Orthorhombic Ca4Co3NiO4 from first principles

Ca4Co3NiO4 was derived from CaNiN (P42/mmc) by replacing N by O, then replacing 75% of the Ni by Co in an ordered pattern.

Method
Structure relaxed by PBEsol in our DFT code. Also run on that structure: the hybrid HSE06 (our DFT code). Relaxed separately: the machine-learned potential MACE-MPA-0.

Computing times, on virtual CPUs of a shared AMD EPYC server
Method | k-points | One run
PBEsol (our DFT code) | 7×7×7 | 1.8 min on 1 CPU
r2SCAN (VASP) | 7×7×7 | not given
HISS (our DFT code) | 4×4×4 | 2.7 min on 4 CPUs
HSE06 (our DFT code) | 7×7×7 | 2 min on 16 CPUs
MACE-MPA-0 | n/a | under 1 s on 1 CPU
PBEsol+DMFT (w2dynamics) | 8×8×8 | not given
One run is the wall time to compute the 12-atom cell from scratch, at fixed geometry with those k-points, plus any analysis of its bands, orbitals and charges, which differs between methods. DMFT's k-points and times are for primitive cells, which can have fewer atoms, and one run covers its bands and all the iterations of its loop.

HSE06 tends to make a metal's bands too wide and its moments too large, so a GGA is often nearer to measurement. Bulk Ca4Co3NiO4 was computed with parallel spins. At its relaxed geometry under PBEsol, the lower of two antiparallel starts ends within 15 meV per magnetic atom, so the true order is left open. A review of the runs doubts the band gap and formation energy from HSE06 (our DFT code), as the run may have ended in a false, metastable or unconverged electronic or spin state.

Structure
The crystal is orthorhombic (Fmmm). Its primitive cell in POSCAR format:
Ca4Co3NiO4
1.0
-3.551 3.5656 0
-3.551 -3.5656 0
3.551 0 6.6658
O Ca Co Ni
4 4 3 1
Direct
0.25 0.75 0
0.75 0.25 0
0.0007 0.9993 0.5
0.4993 0.5007 0.5
0.1246 0.1246 0.2492
0.6246 0.6246 0.2492
0.3754 0.3754 0.7508
0.8754 0.8754 0.7508
0.0015 0.5015 0.003
0.4985 0.9985 0.997
0.25 0.75 0.5
0.75 0.25 0.5

Stability
At 0 K, MACE-MPA-0 finds no imaginary vibration in a supercell of 48 atoms. Its PBEsol energy of mixing from CaNiO and CaCoO in the P42/mmc structure is +10 meV/atom.

Properties
Formation energy (eV/atom): PBEsol gives −1.384
Spin moment per atom (μB): PBEsol gives 0.25, HSE06 gives 0.25
Volume per atom (Å³): PBEsol gives 14.07, MACE-MPA-0 gives 15.80
Bulk modulus (GPa): MACE-MPA-0 gives 80

It has no band gap in PBEsol, and the states at the Fermi level are mainly Co d. It has none in HSE06 either. Dynamical mean-field theory (PBEsol+DMFT in w2dynamics; U = 8.1 eV and J = 0.88 eV on Co d; U = 8.9 eV and J = 0.93 eV on Ni d; a static U of 8 eV on O p) describes the paramagnet at 600 K. Such results depend on U and J, and some true Mott insulators stay metals. The paramagnet is a bad metal, in which d electrons of Co scatter too strongly to form quasiparticles, so it has no mass enhancement. It has unscreened d moments of up to 1.1 μB.